Relaxed structures: Mg2Cd2SSe3

Biaxial strain was applied to Mg2Cd2SSe3 in the (11-20) plane. Positive strain is tensile. Indices refer to the conventional cell of the ordered crystal (P3m1). The atoms and the rest of the lattice relaxed, so that the only stress is the imposed one.

Mg2Cd2SSe3 (P3m1), relaxed in LDA (CP2K):
{"group": "P3m1", "cell": {"a": 4.195, "c": 13.591}, "sites": [["Cd", "1b", "1/3", "2/3", 0.5012], ["Cd", "1c", "2/3", "1/3", 0.2396], ["Mg", "1b", "1/3", "2/3", 0.0035], ["Mg", "1c", "2/3", "1/3", 0.7542], ["S", "1b", "1/3", "2/3", 0.184], ["Se", "1b", "1/3", "2/3", 0.694], ["Se", "1c", "2/3", "1/3", 0.4325], ["Se", "1c", "2/3", "1/3", 0.9427]]}

Mg2Cd2SSe3 (P3m1), -1% biaxial strain in the (11-20) plane, relaxed in r2SCAN (our DFT code):
{"group": "Cm", "cell": {"a": 7.266, "b": 4.284, "c": 13.586, "beta": 90.0}, "sites": [["Cd", "2a", 0.1662, 0.5, 0.2377], ["Cd", "2a", 0.3343, 0, 0.5021], ["Mg", "2a", 0.1662, 0.5, 0.7547], ["Mg", "2a", 0.3331, 0, 0.0022], ["S", "2a", 0.3298, 0, 0.1818], ["Se", "2a", 0.1695, 0.5, 0.9436], ["Se", "2a", 0.171, 0.5, 0.4328], ["Se", "2a", 0.3299, 0, 0.6969]]}

Mg2Cd2SSe3 (P3m1), -1% biaxial strain in the (11-20) plane, relaxed in PBEsol (our DFT code):
{"group": "Cm", "cell": {"a": 7.23, "b": 4.265, "c": 13.498, "beta": 90.0}, "sites": [["Cd", "2a", 0.166, 0.5, 0.2379], ["Cd", "2a", 0.3343, 0, 0.5012], ["Mg", "2a", 0.166, 0.5, 0.7539], ["Mg", "2a", 0.3334, 0, 0.003], ["S", "2a", 0.3297, 0, 0.1837], ["Se", "2a", 0.17, 0.5, 0.9437], ["Se", "2a", 0.171, 0.5, 0.4329], ["Se", "2a", 0.3295, 0, 0.6956]]}

Mg2Cd2SSe3 (P3m1), -1% biaxial strain in the (11-20) plane, relaxed in WC (GPAW):
{"group": "Cm", "cell": {"a": 7.227, "b": 4.264, "c": 13.491, "beta": 90.0}, "sites": [["Cd", "2a", 0.166, 0.5, 0.2379], ["Cd", "2a", 0.3345, 0, 0.5011], ["Mg", "2a", 0.1659, 0.5, 0.7537], ["Mg", "2a", 0.3334, 0, 0.0031], ["S", "2a", 0.3296, 0, 0.1839], ["Se", "2a", 0.1699, 0.5, 0.9437], ["Se", "2a", 0.1713, 0.5, 0.4329], ["Se", "2a", 0.3294, 0, 0.6954]]}

Mg2Cd2SSe3 (P3m1), -1% biaxial strain in the (11-20) plane, relaxed in LDA (CP2K):
{"group": "Cm", "cell": {"a": 7.194, "b": 4.244, "c": 13.458, "beta": 90.0}, "sites": [["Cd", "2a", 0.1656, 0.5, 0.239], ["Cd", "2a", 0.3343, 0, 0.5009], ["Mg", "2a", 0.1665, 0.5, 0.753], ["Mg", "2a", 0.3334, 0, 0.003], ["S", "2a", 0.3293, 0, 0.1847], ["Se", "2a", 0.1698, 0.5, 0.9431], ["Se", "2a", 0.171, 0.5, 0.4332], ["Se", "2a", 0.33, 0, 0.6948]]}

Mg2Cd2SSe3 (P3m1), +1% biaxial strain in the (11-20) plane, relaxed in r2SCAN (our DFT code):
{"group": "Cm", "cell": {"a": 7.412, "b": 4.193, "c": 13.86, "beta": 90.0}, "sites": [["Cd", "2a", 0.1671, 0.5, 0.497], ["Cd", "2a", 0.3332, 0, 0.7607], ["Mg", "2a", 0.1664, 0.5, 0.9966], ["Mg", "2a", 0.3331, 0, 0.2445], ["S", "2a", 0.1638, 0.5, 0.8191], ["Se", "2a", 0.1638, 0.5, 0.3046], ["Se", "2a", 0.3358, 0, 0.0576], ["Se", "2a", 0.3368, 0, 0.568]]}

Mg2Cd2SSe3 (P3m1), +1% biaxial strain in the (11-20) plane, relaxed in PBEsol (our DFT code):
{"group": "Cm", "cell": {"a": 7.376, "b": 4.171, "c": 13.77, "beta": 90.0}, "sites": [["Cd", "2a", 0.1672, 0.5, 0.498], ["Cd", "2a", 0.3331, 0, 0.7603], ["Mg", "2a", 0.1666, 0.5, 0.9957], ["Mg", "2a", 0.333, 0, 0.2453], ["S", "2a", 0.1636, 0.5, 0.8172], ["Se", "2a", 0.1635, 0.5, 0.3062], ["Se", "2a", 0.3361, 0, 0.0576], ["Se", "2a", 0.3369, 0, 0.568]]}

Mg2Cd2SSe3 (P3m1), +1% biaxial strain in the (11-20) plane, relaxed in WC (GPAW):
{"group": "Cm", "cell": {"a": 7.373, "b": 4.169, "c": 13.763, "beta": 90.0}, "sites": [["Cd", "2a", 0.1672, 0.5, 0.4981], ["Cd", "2a", 0.3331, 0, 0.7602], ["Mg", "2a", 0.1666, 0.5, 0.9956], ["Mg", "2a", 0.3329, 0, 0.2454], ["S", "2a", 0.1636, 0.5, 0.817], ["Se", "2a", 0.1634, 0.5, 0.3064], ["Se", "2a", 0.3361, 0, 0.0576], ["Se", "2a", 0.3371, 0, 0.568]]}

Mg2Cd2SSe3 (P3m1), +1% biaxial strain in the (11-20) plane, relaxed in LDA (CP2K):
{"group": "Cm", "cell": {"a": 7.339, "b": 4.151, "c": 13.73, "beta": 90.0}, "sites": [["Cd", "2a", 0.1675, 0.5, 0.4985], ["Cd", "2a", 0.3331, 0, 0.7596], ["Mg", "2a", 0.1665, 0.5, 0.9955], ["Mg", "2a", 0.3327, 0, 0.2456], ["S", "2a", 0.1637, 0.5, 0.8162], ["Se", "2a", 0.1633, 0.5, 0.307], ["Se", "2a", 0.336, 0, 0.0579], ["Se", "2a", 0.3372, 0, 0.568]]}

Mg2Cd2SSe3 (P3m1), +2% biaxial strain in the (11-20) plane, relaxed in r2SCAN (our DFT code):
{"group": "Cm", "cell": {"a": 7.486, "b": 4.153, "c": 13.997, "beta": 90.0}, "sites": [["Cd", "2a", 0.1671, 0.5, 0.4967], ["Cd", "2a", 0.3333, 0, 0.76], ["Mg", "2a", 0.1661, 0.5, 0.9961], ["Mg", "2a", 0.3331, 0, 0.2442], ["S", "2a", 0.1614, 0.5, 0.8195], ["Se", "2a", 0.1614, 0.5, 0.3053], ["Se", "2a", 0.3379, 0, 0.0581], ["Se", "2a", 0.3397, 0, 0.5684]]}

Mg2Cd2SSe3 (P3m1), +2% biaxial strain in the (11-20) plane, relaxed in PBEsol (our DFT code):
{"group": "Cm", "cell": {"a": 7.449, "b": 4.129, "c": 13.907, "beta": 90.0}, "sites": [["Cd", "2a", 0.1672, 0.5, 0.4976], ["Cd", "2a", 0.3331, 0, 0.7595], ["Mg", "2a", 0.1664, 0.5, 0.9952], ["Mg", "2a", 0.3329, 0, 0.245], ["S", "2a", 0.1612, 0.5, 0.8175], ["Se", "2a", 0.1609, 0.5, 0.307], ["Se", "2a", 0.3385, 0, 0.0581], ["Se", "2a", 0.3399, 0, 0.5684]]}

Mg2Cd2SSe3 (P3m1), +2% biaxial strain in the (11-20) plane, relaxed in WC (GPAW):
{"group": "Cm", "cell": {"a": 7.446, "b": 4.126, "c": 13.9, "beta": 90.0}, "sites": [["Cd", "2a", 0.1674, 0.5, 0.4977], ["Cd", "2a", 0.3331, 0, 0.7594], ["Mg", "2a", 0.1664, 0.5, 0.995], ["Mg", "2a", 0.3328, 0, 0.2451], ["S", "2a", 0.161, 0.5, 0.8173], ["Se", "2a", 0.1607, 0.5, 0.3072], ["Se", "2a", 0.3385, 0, 0.0581], ["Se", "2a", 0.3401, 0, 0.5684]]}

Mg2Cd2SSe3 (P3m1), +2% biaxial strain in the (11-20) plane, relaxed in LDA (CP2K):
{"group": "Cm", "cell": {"a": 7.412, "b": 4.109, "c": 13.866, "beta": 90.0}, "sites": [["Cd", "2a", 0.1672, 0.5, 0.4984], ["Cd", "2a", 0.3326, 0, 0.759], ["Mg", "2a", 0.1666, 0.5, 0.9946], ["Mg", "2a", 0.3334, 0, 0.245], ["S", "2a", 0.1606, 0.5, 0.8166], ["Se", "2a", 0.1615, 0.5, 0.3079], ["Se", "2a", 0.3385, 0, 0.0582], ["Se", "2a", 0.3397, 0, 0.5686]]}

Mg2Cd2SSe3 (P3m1), +2% biaxial strain in the (11-20) plane, other dimensions held, relaxed in r2SCAN (our DFT code):
{"group": "Cm", "cell": {"a": 7.486, "b": 4.237, "c": 13.997, "beta": 90.0}, "sites": [["Cd", "2a", 0.1669, 0.5, 0.4975], ["Cd", "2a", 0.3332, 0, 0.7605], ["Mg", "2a", 0.1664, 0.5, 0.9964], ["Mg", "2a", 0.3332, 0, 0.2447], ["S", "2a", 0.1641, 0.5, 0.8189], ["Se", "2a", 0.1641, 0.5, 0.305], ["Se", "2a", 0.3356, 0, 0.0576], ["Se", "2a", 0.3365, 0, 0.5678]]}

Mg2Cd2SSe3 (P3m1), +2% biaxial strain in the (11-20) plane, other dimensions held, relaxed in PBEsol (our DFT code):
{"group": "Cm", "cell": {"a": 7.449, "b": 4.216, "c": 13.907, "beta": 90.0}, "sites": [["Cd", "2a", 0.167, 0.5, 0.4984], ["Cd", "2a", 0.3331, 0, 0.7601], ["Mg", "2a", 0.1666, 0.5, 0.9955], ["Mg", "2a", 0.3331, 0, 0.2455], ["S", "2a", 0.164, 0.5, 0.8169], ["Se", "2a", 0.1639, 0.5, 0.3066], ["Se", "2a", 0.3358, 0, 0.0575], ["Se", "2a", 0.3365, 0, 0.5678]]}

Mg2Cd2SSe3 (P3m1), +2% biaxial strain in the (11-20) plane, other dimensions held, relaxed in WC (GPAW):
{"group": "Cm", "cell": {"a": 7.446, "b": 4.215, "c": 13.9, "beta": 90.0}, "sites": [["Cd", "2a", 0.167, 0.5, 0.4985], ["Cd", "2a", 0.3331, 0, 0.76], ["Mg", "2a", 0.1666, 0.5, 0.9953], ["Mg", "2a", 0.3331, 0, 0.2456], ["S", "2a", 0.164, 0.5, 0.8167], ["Se", "2a", 0.1639, 0.5, 0.3068], ["Se", "2a", 0.3358, 0, 0.0575], ["Se", "2a", 0.3366, 0, 0.5678]]}

Mg2Cd2SSe3 (P3m1), +2% biaxial strain in the (11-20) plane, other dimensions held, relaxed in LDA (CP2K):
{"group": "Cm", "cell": {"a": 7.412, "b": 4.195, "c": 13.866, "beta": 90.0}, "sites": [["Cd", "2a", 0.1672, 0.5, 0.499], ["Cd", "2a", 0.333, 0, 0.759], ["Mg", "2a", 0.1662, 0.5, 0.9948], ["Mg", "2a", 0.3335, 0, 0.2466], ["S", "2a", 0.1638, 0.5, 0.8155], ["Se", "2a", 0.1643, 0.5, 0.3077], ["Se", "2a", 0.3354, 0, 0.058], ["Se", "2a", 0.3367, 0, 0.5675]]}
